Relaxed structures: In3GaAs2Sb2

Biaxial strain was applied to In3GaAs2Sb2 in the (010) plane. Positive strain is tensile. Indices refer to the conventional cell of the ordered crystal (Amm2). On the tetragonal axes of the simpler crystal in which Ga and In aren't told apart, (010) is of the type {100}. The atoms and the rest of the lattice relaxed, so that the only stress is the imposed one.

In3GaAs2Sb2 (Amm2), relaxed in r2SCAN (VASP):
{"group": "Amm2", "cell": {"a": 4.394, "b": 8.834, "c": 12.48}, "sites": [["As", "2b", 0.5, 0, 0.0012], ["As", "2b", 0.5, 0, 0.4909], ["Ga", "2a", 0, 0, 0.382], ["In", "2a", 0, 0, 0.8834], ["In", "4e", 0.5, 0.2482, 0.6162], ["Sb", "4d", 0, 0.2416, 0.2551]]}

In3GaAs2Sb2 (Amm2), relaxed in PBEsol (VASP):
{"group": "Amm2", "cell": {"a": 4.378, "b": 8.801, "c": 12.417}, "sites": [["As", "2b", 0.5, 0, 0.0011], ["As", "2b", 0.5, 0, 0.4909], ["Ga", "2a", 0, 0, 0.3824], ["In", "2a", 0, 0, 0.883], ["In", "4e", 0.5, 0.2482, 0.6163], ["Sb", "4d", 0, 0.2413, 0.255]]}

In3GaAs2Sb2 (Amm2), relaxed in N12 (VASP):
{"group": "Amm2", "cell": {"a": 4.378, "b": 8.796, "c": 12.426}, "sites": [["As", "2b", 0.5, 0, 0.0004], ["As", "2b", 0.5, 0, 0.4917], ["Ga", "2a", 0, 0, 0.3827], ["In", "2a", 0, 0, 0.8827], ["In", "4e", 0.5, 0.2492, 0.6162], ["Sb", "4d", 0, 0.2411, 0.255]]}

In3GaAs2Sb2 (Amm2), -2% biaxial strain in the (010) plane, relaxed in r2SCAN (VASP):
{"group": "Amm2", "cell": {"a": 4.307, "b": 8.958, "c": 12.229}, "sites": [["As", "2b", 0.5, 0, 0.0022], ["As", "2b", 0.5, 0, 0.4923], ["Ga", "2a", 0, 0, 0.382], ["In", "2a", 0, 0, 0.8811], ["In", "4e", 0.5, 0.2487, 0.6145], ["Sb", "4d", 0, 0.2407, 0.2567]]}

In3GaAs2Sb2 (Amm2), -2% biaxial strain in the (010) plane, relaxed in PBEsol (VASP):
{"group": "Amm2", "cell": {"a": 4.291, "b": 8.929, "c": 12.169}, "sites": [["As", "2b", 0.5, 0, 0.0021], ["As", "2b", 0.5, 0, 0.4925], ["Ga", "2a", 0, 0, 0.3823], ["In", "2a", 0, 0, 0.8806], ["In", "4e", 0.5, 0.2486, 0.6145], ["Sb", "4d", 0, 0.2405, 0.2567]]}

In3GaAs2Sb2 (Amm2), -2% biaxial strain in the (010) plane, relaxed in N12 (VASP):
{"group": "Amm2", "cell": {"a": 4.29, "b": 8.913, "c": 12.177}, "sites": [["As", "2b", 0.5, 0, 0.0012], ["As", "2b", 0.5, 0, 0.4932], ["Ga", "2a", 0, 0, 0.3829], ["In", "2a", 0, 0, 0.8804], ["In", "4e", 0.5, 0.2497, 0.6146], ["Sb", "4d", 0, 0.2403, 0.2565]]}

In3GaAs2Sb2 (Amm2), -1% biaxial strain in the (010) plane, relaxed in r2SCAN (VASP):
{"group": "Amm2", "cell": {"a": 4.35, "b": 8.893, "c": 12.354}, "sites": [["As", "2b", 0.5, 0, 0.0015], ["As", "2b", 0.5, 0, 0.4917], ["Ga", "2a", 0, 0, 0.3821], ["In", "2a", 0, 0, 0.8822], ["In", "4e", 0.5, 0.2486, 0.6154], ["Sb", "4d", 0, 0.241, 0.2559]]}

In3GaAs2Sb2 (Amm2), -1% biaxial strain in the (010) plane, relaxed in PBEsol (VASP):
{"group": "Amm2", "cell": {"a": 4.335, "b": 8.862, "c": 12.293}, "sites": [["As", "2b", 0.5, 0, 0.0015], ["As", "2b", 0.5, 0, 0.4917], ["Ga", "2a", 0, 0, 0.3824], ["In", "2a", 0, 0, 0.8819], ["In", "4e", 0.5, 0.2484, 0.6154], ["Sb", "4d", 0, 0.2409, 0.2558]]}

In3GaAs2Sb2 (Amm2), -1% biaxial strain in the (010) plane, relaxed in N12 (VASP):
{"group": "Amm2", "cell": {"a": 4.334, "b": 8.852, "c": 12.302}, "sites": [["As", "2b", 0.5, 0, 0.0008], ["As", "2b", 0.5, 0, 0.4924], ["Ga", "2a", 0, 0, 0.3828], ["In", "2a", 0, 0, 0.8816], ["In", "4e", 0.5, 0.2494, 0.6155], ["Sb", "4d", 0, 0.2407, 0.2557]]}

In3GaAs2Sb2 (Amm2), +1% biaxial strain in the (010) plane, relaxed in r2SCAN (VASP):
{"group": "Amm2", "cell": {"a": 4.438, "b": 8.779, "c": 12.604}, "sites": [["As", "2b", 0.5, 0, 0.0008], ["As", "2b", 0.5, 0, 0.4902], ["Ga", "2a", 0, 0, 0.3818], ["In", "2a", 0, 0, 0.8845], ["In", "4e", 0.5, 0.248, 0.617], ["Sb", "4d", 0, 0.2421, 0.2543]]}

In3GaAs2Sb2 (Amm2), +1% biaxial strain in the (010) plane, relaxed in PBEsol (VASP):
{"group": "Amm2", "cell": {"a": 4.422, "b": 8.74, "c": 12.541}, "sites": [["As", "2b", 0.5, 0, 0.0006], ["As", "2b", 0.5, 0, 0.4903], ["Ga", "2a", 0, 0, 0.3824], ["In", "2a", 0, 0, 0.8841], ["In", "4e", 0.5, 0.248, 0.6171], ["Sb", "4d", 0, 0.2418, 0.2542]]}

In3GaAs2Sb2 (Amm2), +1% biaxial strain in the (010) plane, relaxed in N12 (VASP):
{"group": "Amm2", "cell": {"a": 4.421, "b": 8.742, "c": 12.55}, "sites": [["As", "2b", 0.5, 0, 0.0001], ["As", "2b", 0.5, 0, 0.4911], ["Ga", "2a", 0, 0, 0.3825], ["In", "2a", 0, 0, 0.8838], ["In", "4e", 0.5, 0.2489, 0.617], ["Sb", "4d", 0, 0.2416, 0.2542]]}

In3GaAs2Sb2 (Amm2), +2% biaxial strain in the (010) plane, relaxed in r2SCAN (VASP):
{"group": "Amm2", "cell": {"a": 4.482, "b": 8.723, "c": 12.728}, "sites": [["As", "2b", 0.5, 0, 0.0002], ["As", "2b", 0.5, 0, 0.4898], ["Ga", "2a", 0, 0, 0.382], ["In", "2a", 0, 0, 0.8853], ["In", "4e", 0.5, 0.248, 0.6178], ["Sb", "4d", 0, 0.2424, 0.2536]]}

In3GaAs2Sb2 (Amm2), +2% biaxial strain in the (010) plane, relaxed in PBEsol (VASP):
{"group": "Amm2", "cell": {"a": 4.466, "b": 8.68, "c": 12.666}, "sites": [["As", "2b", 0.5, 0, 0.4899], ["As", "2b", 0.5, 0, 0.9998], ["Ga", "2a", 0, 0, 0.3827], ["In", "2a", 0, 0, 0.8849], ["In", "4e", 0.5, 0.248, 0.6179], ["Sb", "4d", 0, 0.242, 0.2534]]}

In3GaAs2Sb2 (Amm2), +2% biaxial strain in the (010) plane, relaxed in N12 (VASP):
{"group": "Amm2", "cell": {"a": 4.465, "b": 8.688, "c": 12.674}, "sites": [["As", "2b", 0.5, 0, 0.4906], ["As", "2b", 0.5, 0, 0.9997], ["Ga", "2a", 0, 0, 0.3826], ["In", "2a", 0, 0, 0.8848], ["In", "4e", 0.5, 0.2487, 0.6177], ["Sb", "4d", 0, 0.242, 0.2535]]}

In3GaAs2Sb2 (Amm2), +2% biaxial strain in the (010) plane, other dimensions held, relaxed in r2SCAN (VASP):
{"group": "Amm2", "cell": {"a": 4.482, "b": 8.835, "c": 12.728}, "sites": [["As", "2b", 0.5, 0, 0.0004], ["As", "2b", 0.5, 0, 0.4907], ["Ga", "2a", 0, 0, 0.3818], ["In", "2a", 0, 0, 0.8844], ["In", "4e", 0.5, 0.2486, 0.6172], ["Sb", "4d", 0, 0.2421, 0.2542]]}

In3GaAs2Sb2 (Amm2), +2% biaxial strain in the (010) plane, other dimensions held, relaxed in PBEsol (VASP):
{"group": "Amm2", "cell": {"a": 4.466, "b": 8.801, "c": 12.666}, "sites": [["As", "2b", 0.5, 0, 0.0001], ["As", "2b", 0.5, 0, 0.4908], ["Ga", "2a", 0, 0, 0.3825], ["In", "2a", 0, 0, 0.8839], ["In", "4e", 0.5, 0.2486, 0.6173], ["Sb", "4d", 0, 0.2417, 0.2541]]}

In3GaAs2Sb2 (Amm2), +2% biaxial strain in the (010) plane, other dimensions held, relaxed in N12 (VASP):
{"group": "Amm2", "cell": {"a": 4.465, "b": 8.796, "c": 12.674}, "sites": [["As", "2b", 0.5, 0, 0.0001], ["As", "2b", 0.5, 0, 0.4911], ["Ga", "2a", 0, 0, 0.3822], ["In", "2a", 0, 0, 0.8841], ["In", "4e", 0.5, 0.249, 0.6172], ["Sb", "4d", 0, 0.242, 0.254]]}
